Relaxed structures: HfZr2Ti2N5

In HfZr2Ti2N5, one N atom in 15 (next to 1 Hf, 1 Ti and 4 Zr) was replaced by B, C or O. All runs used one cell of 30 atoms, in which the atoms and the lattice relaxed.

HfZr2Ti2N5 (Cm), relaxed in r2SCAN:
{"group": "Cm", "cell": {"a": 10.446, "b": 3.154, "c": 7.719, "beta": 119.63}, "sites": [["Hf", "2a", 0.1946, 0, 0.7869], ["N", "2a", 0.0018, 0, 0.5029], ["N", "2a", 0.0992, 0.5, 0.8899], ["N", "2a", 0.1993, 0, 0.3113], ["N", "2a", 0.2985, 0.5, 0.6927], ["N", "2a", 0.4009, 0, 0.1037], ["Ti", "2a", 0.1087, 0.5, 0.401], ["Ti", "2a", 0.3904, 0, 0.5964], ["Zr", "2a", 0.0015, 0, 0.0014], ["Zr", "2a", 0.305, 0.5, 0.2138]]}

HfZr2Ti2N5 (Cm), relaxed in PBEsol:
{"group": "Cm", "cell": {"a": 10.372, "b": 3.13, "c": 7.659, "beta": 119.61}, "sites": [["Hf", "2a", 0.1965, 0, 0.7889], ["N", "2a", 0.0016, 0, 0.5026], ["N", "2a", 0.0984, 0.5, 0.8893], ["N", "2a", 0.1989, 0, 0.313], ["N", "2a", 0.2993, 0.5, 0.6906], ["N", "2a", 0.4016, 0, 0.105], ["Ti", "2a", 0.1059, 0.5, 0.4009], ["Ti", "2a", 0.3929, 0, 0.5967], ["Zr", "2a", 0.0014, 0, 0.0012], ["Zr", "2a", 0.3034, 0.5, 0.212]]}

B substituting for N (next to 1 Hf, 1 Ti and 4 Zr) in HfZr2Ti2N5 (Cm), 1 in 15, relaxed in r2SCAN:
30
Lattice="5.2408 -4.7524 -0.0139 5.2408 4.7524 -0.0139 -3.8293 0 6.7473" pbc="T T T"
N 3.765 0 0.746
N 3.792 -3.172 0.763
N 3.792 3.172 0.763
Hf 2.376 -1.589 1.429
Hf 7.607 0 1.384
Hf 2.376 1.589 1.429
N 6.165 -1.594 2.074
N 0.933 0 2.052
N 6.165 1.594 2.074
Ti 4.831 -3.201 2.71
Ti 4.845 0 2.714
Ti 4.831 3.201 2.71
N 3.326 -1.598 3.323
N 8.558 0 3.344
N 3.326 1.598 3.323
Ti 1.836 -3.17 4.032
Ti 1.862 0 4.045
Ti 1.836 3.17 4.032
N 0.516 -1.577 4.615
N 5.765 0 4.604
N 0.516 1.577 4.615
Zr 4.267 -1.594 5.288
Zr -0.957 0 5.313
Zr 4.267 1.594 5.288
N 2.845 -3.197 6.037
B 2.829 0 6.02
N 2.845 3.197 6.037
Zr 1.392 -1.592 6.721
Zr 6.624 0 6.68
Zr 1.392 1.592 6.721

B substituting for N (next to 1 Hf, 1 Ti and 4 Zr) in HfZr2Ti2N5 (Cm), 1 in 15, relaxed in PBEsol:
30
Lattice="5.2007 -4.7178 -0.0123 5.2007 4.7178 -0.0123 -3.7981 0 6.6968" pbc="T T T"
N 3.745 0 0.744
N 3.762 -3.15 0.757
N 3.762 3.15 0.757
Hf 2.349 -1.578 1.405
Hf 7.544 0 1.383
Hf 2.349 1.578 1.405
N 6.107 -1.58 2.071
N 0.912 0 2.051
N 6.107 1.58 2.071
Ti 4.777 -3.168 2.686
Ti 4.787 0 2.689
Ti 4.777 3.168 2.686
N 3.303 -1.586 3.304
N 8.499 0 3.325
N 3.303 1.586 3.304
Ti 1.839 -3.145 4.006
Ti 1.856 0 4.003
Ti 1.839 3.145 4.006
N 0.525 -1.565 4.576
N 5.727 0 4.567
N 0.525 1.565 4.576
Zr 4.254 -1.59 5.255
Zr -0.937 0 5.285
Zr 4.254 1.59 5.255
N 2.823 -3.168 5.982
B 2.81 0 5.969
N 2.823 3.168 5.982
Zr 6.577 0 6.644
Zr 1.379 -1.588 6.681
Zr 1.379 1.588 6.681

C substituting for N (next to 1 Hf, 1 Ti and 4 Zr) in HfZr2Ti2N5 (Cm), 1 in 15, relaxed in r2SCAN:
30
Lattice="5.2311 -4.7398 -0.0107 5.2311 4.7398 -0.0107 -3.8182 0 6.7277" pbc="T T T"
N 3.779 -3.161 0.746
N 3.767 0 0.738
N 3.779 3.161 0.746
Hf 2.375 -1.582 1.432
Hf 7.596 0 1.385
Hf 2.375 1.582 1.432
N 6.158 -1.586 2.06
N 0.937 0 2.057
N 6.158 1.586 2.06
Ti 4.833 -3.182 2.705
Ti 4.842 0 2.706
Ti 4.833 3.182 2.705
N 3.319 -1.588 3.326
N 8.543 0 3.329
N 3.319 1.588 3.326
Ti 1.823 -3.161 4.02
Ti 1.843 0 4.048
Ti 1.823 3.161 4.02
N 0.517 -1.579 4.616
N 5.749 0 4.607
N 0.517 1.579 4.616
Zr 4.252 -1.575 5.282
Zr -0.957 0 5.289
Zr 4.252 1.575 5.282
N 2.845 -3.174 6.021
C 2.836 0 6.016
N 2.845 3.174 6.021
Zr 1.406 -1.576 6.698
Zr 6.626 0 6.681
Zr 1.406 1.576 6.698

C substituting for N (next to 1 Hf, 1 Ti and 4 Zr) in HfZr2Ti2N5 (Cm), 1 in 15, relaxed in PBEsol:
30
Lattice="5.1907 -4.7055 -0.0089 5.1907 4.7055 -0.0089 -3.7865 0 6.6771" pbc="T T T"
N 3.752 -3.139 0.742
N 3.745 0 0.737
N 3.752 3.139 0.742
Hf 2.346 -1.57 1.407
Hf 7.528 0 1.372
Hf 2.346 1.57 1.407
N 6.098 -1.573 2.061
N 0.915 0 2.058
N 6.098 1.573 2.061
Ti 4.773 -3.156 2.68
Ti 4.779 0 2.682
Ti 4.773 3.156 2.68
N 3.296 -1.576 3.306
N 8.481 0 3.31
N 3.296 1.576 3.306
Ti 1.833 -3.136 3.992
Ti 1.85 0 4.015
Ti 1.833 3.136 3.992
N 0.527 -1.566 4.573
N 5.715 0 4.567
N 0.527 1.566 4.573
Zr 4.237 -1.568 5.254
Zr -0.936 0 5.262
Zr 4.237 1.568 5.254
N 2.822 -3.149 5.966
C 2.814 0 5.963
N 2.822 3.149 5.966
Zr 6.578 0 6.643
Zr 1.396 -1.568 6.657
Zr 1.396 1.568 6.657

O substituting for N (next to 1 Hf, 1 Ti and 4 Zr) in HfZr2Ti2N5 (Cm), 1 in 15, relaxed in r2SCAN:
30
Lattice="5.2307 -4.7277 -0.0042 5.2307 4.7277 -0.0042 -3.8095 0 6.7138" pbc="T T T"
Zr 5.19 -1.611 0.017
Zr 10.455 0 -0.008
Zr 5.19 1.611 0.017
N 3.761 -3.16 0.731
N 3.777 0 0.729
N 3.761 3.16 0.731
Hf 2.393 -1.578 1.41
Hf 2.393 1.578 1.41
Hf 7.647 0 1.478
N 6.177 -1.568 2.056
N 0.924 0 2.061
N 6.177 1.568 2.056
Ti 4.828 -3.115 2.708
Ti 4.82 0 2.707
Ti 4.828 3.115 2.708
N 3.307 -1.564 3.338
N 8.555 0 3.333
N 3.307 1.564 3.338
Ti 1.766 0 3.937
Ti 1.809 -3.144 4.027
Ti 1.809 3.144 4.027
N 0.537 -1.556 4.627
N 5.754 0 4.624
N 0.537 1.556 4.627
Zr 4.321 -1.614 5.249
Zr 4.321 1.614 5.249
Zr -0.964 0 5.282
N 2.856 -3.135 6.011
O 2.863 0 6.011
N 2.856 3.135 6.011

O substituting for N (next to 1 Hf, 1 Ti and 4 Zr) in HfZr2Ti2N5 (Cm), 1 in 15, relaxed in PBEsol:
30
Lattice="5.1925 -4.6917 -0.002 5.1925 4.6917 -0.002 -3.779 0 6.6624" pbc="T T T"
Zr 5.155 -1.594 0.017
Zr 10.381 0 -0.004
Zr 5.155 1.594 0.017
N 3.743 -3.135 0.731
N 3.756 0 0.73
N 3.743 3.135 0.731
Hf 2.362 -1.566 1.391
Hf 2.362 1.566 1.391
Hf 7.577 0 1.46
N 6.118 -1.557 2.057
N 0.901 0 2.059
N 6.118 1.557 2.057
Ti 4.773 -3.09 2.686
Ti 4.764 0 2.686
Ti 4.773 3.09 2.686
N 3.286 -1.553 3.318
N 8.497 0 3.313
N 3.286 1.553 3.318
Ti 1.783 0 3.905
Ti 1.827 -3.12 3.997
Ti 1.827 3.12 3.997
N 0.54 -1.549 4.582
N 5.725 0 4.581
N 0.54 1.549 4.582
Zr 4.295 -1.597 5.228
Zr 4.295 1.597 5.228
Zr -0.946 0 5.254
N 2.834 -3.112 5.959
O 2.841 0 5.958
N 2.834 3.112 5.959
